Relaxed structures: Fe2Co3Pt4

In Fe2Co3Pt4, every Pt atom was replaced by Mn, Ni or Pd. Each began in the structure of Fe2Co3Pt4, and the atoms and the lattice relaxed within its symmetry.

Fe2Co3Pt4 (C2/m), spin-polarized, relaxed in r2SCAN:
{"group": "C2/m", "cell": {"a": 8.406, "b": 3.846, "c": 7.909, "beta": 109.21}, "sites": [["Co", "2a", 0, 0, 0], ["Co", "4i", 0.156, 0.5, 0.5538], ["Fe", "4i", 0.1773, 0.5, 0.2321], ["Pt", "4i", 0.0173, 0, 0.3365], ["Pt", "4i", 0.1633, 0.5, 0.8878]]}

Fe2Co3Ni4 (C2/m), spin-polarized, relaxed in PBEsol:
{"group": "C2/m", "cell": {"a": 7.854, "b": 3.476, "c": 7.394, "beta": 109.41}, "sites": [["Co", "2a", 0, 0, 0], ["Co", "4i", 0.1641, 0.5, 0.5529], ["Fe", "4i", 0.1668, 0.5, 0.2224], ["Ni", "4i", 0.001, 0, 0.6676], ["Ni", "4i", 0.1675, 0.5, 0.8896]]}

Fe2Co3Ni4 (C2/m), spin-polarized, relaxed in r2SCAN:
{"group": "C2/m", "cell": {"a": 7.994, "b": 3.572, "c": 7.385, "beta": 111.47}, "sites": [["Co", "2a", 0, 0, 0], ["Co", "4i", 0.1597, 0.5, 0.556], ["Fe", "4i", 0.1687, 0.5, 0.224], ["Ni", "4i", 0.0026, 0, 0.3359], ["Ni", "4i", 0.1669, 0.5, 0.8882]]}

Fe2Co3Pd4 (C2/m), spin-polarized, relaxed in r2SCAN:
{"group": "C2/m", "cell": {"a": 8.417, "b": 3.866, "c": 7.807, "beta": 110.6}, "sites": [["Co", "2a", 0, 0, 0], ["Co", "4i", 0.1561, 0.5, 0.5542], ["Fe", "4i", 0.1798, 0.5, 0.2381], ["Pd", "4i", 0.0159, 0, 0.3358], ["Pd", "4i", 0.1622, 0.5, 0.889]]}

Fe2Co3Mn4 (C2/m), held on the lattice of Fe2Co3Pt4, spin-polarized, relaxed in PBEsol:
{"group": "C2/m", "cell": {"a": 8.263, "b": 3.749, "c": 7.863, "beta": 107.55}, "sites": [["Co", "2a", 0, 0, 0], ["Co", "4i", 0.1513, 0.5, 0.5494], ["Fe", "4i", 0.2088, 0.5, 0.2482], ["Mn", "4i", 0.0338, 0, 0.3415], ["Mn", "4i", 0.1418, 0.5, 0.8911]]}

Fe2Co3Mn4 (C2/m), held on the lattice of Fe2Co3Pt4, spin-polarized, relaxed in r2SCAN:
{"group": "C2/m", "cell": {"a": 8.404, "b": 3.848, "c": 7.908, "beta": 109.22}, "sites": [["Co", "2a", 0, 0, 0], ["Co", "4i", 0.1519, 0.5, 0.5513], ["Fe", "4i", 0.2046, 0.5, 0.261], ["Mn", "4i", 0.0303, 0, 0.3426], ["Mn", "4i", 0.1514, 0.5, 0.8863]]}
